Relaxed structures: NbRu2Al

In NbRu2Al, one Nb atom in 8 was replaced by Mg or Au. All runs used one cell of 32 atoms, in which the atoms and the lattice relaxed.

NbRu2Al (Fm-3m), relaxed in MS0 (VASP):
{"group": "Fm-3m", "cell": {"a": 6.142}, "sites": [["Al", "4b", 0, 0, 0.5], ["Nb", "4a", 0, 0, 0], ["Ru", "8c", 0.25, 0.25, 0.25]]}

Mg substituting for Nb in NbRu2Al (Fm-3m), 1 in 8, relaxed in r2SCAN (our DFT code):
{"group": "Fm-3m", "cell": {"a": 12.29}, "sites": [["Al", "8c", 0.25, 0.25, 0.25], ["Al", "24e", 0, 0, 0.2477], ["Mg", "4a", 0, 0, 0], ["Nb", "4b", 0, 0, 0.5], ["Nb", "24d", 0, 0.25, 0.25], ["Ru", "32f", 0.1244, 0.1244, 0.3756], ["Ru", "32f", 0.1263, 0.1263, 0.1263]]}

Mg substituting for Nb in NbRu2Al (Fm-3m), 1 in 8, relaxed in PBEsol (our DFT code):
{"group": "Fm-3m", "cell": {"a": 12.236}, "sites": [["Al", "8c", 0.25, 0.25, 0.25], ["Al", "24e", 0, 0, 0.2478], ["Mg", "4a", 0, 0, 0], ["Nb", "4b", 0, 0, 0.5], ["Nb", "24d", 0, 0.25, 0.25], ["Ru", "32f", 0.1244, 0.1244, 0.3756], ["Ru", "32f", 0.1264, 0.1264, 0.1264]]}

Mg substituting for Nb in NbRu2Al (Fm-3m), 1 in 8, relaxed in MS0 (VASP):
{"group": "Fm-3m", "cell": {"a": 12.267}, "sites": [["Al", "8c", 0.25, 0.25, 0.25], ["Al", "24e", 0, 0, 0.2477], ["Mg", "4a", 0, 0, 0], ["Nb", "4b", 0, 0, 0.5], ["Nb", "24d", 0, 0.25, 0.25], ["Ru", "32f", 0.1245, 0.1245, 0.3755], ["Ru", "32f", 0.1263, 0.1263, 0.1263]]}

Au substituting for Nb in NbRu2Al (Fm-3m), 1 in 8, relaxed in r2SCAN (our DFT code):
{"group": "Fm-3m", "cell": {"a": 12.304}, "sites": [["Al", "8c", 0.25, 0.25, 0.25], ["Al", "24e", 0, 0, 0.2499], ["Au", "4a", 0, 0, 0], ["Nb", "4b", 0, 0, 0.5], ["Nb", "24d", 0, 0.25, 0.25], ["Ru", "32f", 0.1246, 0.1246, 0.3754], ["Ru", "32f", 0.1259, 0.1259, 0.1259]]}

Au substituting for Nb in NbRu2Al (Fm-3m), 1 in 8, relaxed in PBEsol (our DFT code):
{"group": "Fm-3m", "cell": {"a": 12.249}, "sites": [["Al", "8c", 0.25, 0.25, 0.25], ["Al", "24e", 0, 0, 0.2498], ["Au", "4a", 0, 0, 0], ["Nb", "4b", 0, 0, 0.5], ["Nb", "24d", 0, 0.25, 0.25], ["Ru", "32f", 0.1247, 0.1247, 0.3753], ["Ru", "32f", 0.1259, 0.1259, 0.1259]]}

Au substituting for Nb in NbRu2Al (Fm-3m), 1 in 8, relaxed in MS0 (VASP):
{"group": "Fm-3m", "cell": {"a": 12.275}, "sites": [["Al", "8c", 0.25, 0.25, 0.25], ["Al", "24e", 0, 0, 0.2494], ["Au", "4a", 0, 0, 0], ["Nb", "4b", 0, 0, 0.5], ["Nb", "24d", 0, 0.25, 0.25], ["Ru", "32f", 0.1247, 0.1247, 0.3753], ["Ru", "32f", 0.1256, 0.1256, 0.1256]]}
